Computed properties of MgSrZn2 (Fm-3m)

This crystal was modelled from BaSrZn2 (Fm-3m) by replacing Ba by Mg.

Structure relaxed by r2SCAN in our DFT code. Relaxed separately: PBEsol (our DFT code).

Computing times, on virtual CPUs of a shared AMD EPYC server
Method | k-points | One run
r2SCAN (our DFT code) | 9×9×9 | 18 s on 1 CPU
PBEsol (our DFT code) | 9×9×9 | 12 s on 1 CPU
r2SCAN+rVV10 (our DFT code) | 9×9×9 | 12 s on 1 CPU
r2SCAN-L (VASP) | 9×9×9 | not given
HSE06 (our DFT code) | 7×7×7 | 30 s on 2 CPUs
N12-SX (VASP) | 8×8×8 | not given
One run is the wall time to compute the 4-atom cell from scratch, at fixed geometry with those k-points, plus any analysis of its bands, orbitals and charges, which differs between methods. N12-SX (VASP) takes its exact exchange from every second k-point along each axis.

A machine-learned potential finds that this structure, once disturbed, distorts and gains at least 30 meV per atom. The plasma energy is the unscreened one, from the bands' slopes on the Fermi surface, which was sampled on a fine grid of its own, and not on the k-mesh. It is not the plasmon's energy, which is shifted by transitions between bands. Among metals that have been measured, Drude fits to optical data mostly come within 10% of such values for simple and noble metals. They are up to about 40% lower for transition metals and their compounds, and lower still for strongly correlated ones. The product ρλ of resistivity and mean free path follows from the Fermi surface alone, which was sampled on a fine grid of its own, and not on the k-mesh. It assumes one mean free path λ for all electrons, and gives neither ρ nor λ by itself. The smaller it is, the less resistivity a thin film's or wire's surfaces add. As a guide to real films it is rough: among metals that have been measured, fits to resistivity against thickness match it for some, and are larger for most, at times tenfold.

The crystal is cubic (Fm-3m). Its primitive cell in POSCAR format:
MgSrZn2
1.0
0 3.5823 3.5823
3.5823 0 3.5823
3.5823 3.5823 0
Zn Sr Mg
2 1 1
Direct
0.25 0.25 0.25
0.75 0.75 0.75
0.5 0.5 0.5
0 0 0

Property | Method and value
Formation energy (eV/atom) | r2SCAN gives −0.108, PBEsol gives −0.105
Volume per atom (Å³) | r2SCAN gives 22.99, PBEsol gives 22.23
Drude plasma energy (mean over directions), in eV | r2SCAN gives 5.48, PBEsol gives 5.38
Resistivity times mean free path, ρλ (mean over directions), in 10⁻¹⁶ Ω m² | r2SCAN gives 12.0, PBEsol gives 11.8

It has no band gap in r2SCAN, and the states at the Fermi level are mainly Zn p and Sr d. It has none in HSE06 or N12-SX either.

At 0 K, PBEsol finds no imaginary vibration at the zone centre, though the machine-learned potential PET-OMat-S finds a vibration that is very soft or unstable.